Relaxed structures: PNO2F6

In PNO2F6, every F atom was replaced by H, Cl or Br. Each began in the structure of PNO2F6, and the atoms and the lattice relaxed within its symmetry.

PNO2Br6 (C2/m), unstable to distortion according to a learned potential, relaxed in LDA (GPAW):
{"group": "C2/m", "cell": {"a": 10.781, "b": 6.967, "c": 6.053, "beta": 97.67}, "sites": [["Br", "4i", 0.1251, 0, 0.7035], ["Br", "8j", 0.1328, 0.2382, 0.1783], ["N", "2d", 0, 0.5, 0.5], ["O", "4i", 0.0891, 0.5, 0.6214], ["P", "2a", 0, 0, 0]]}
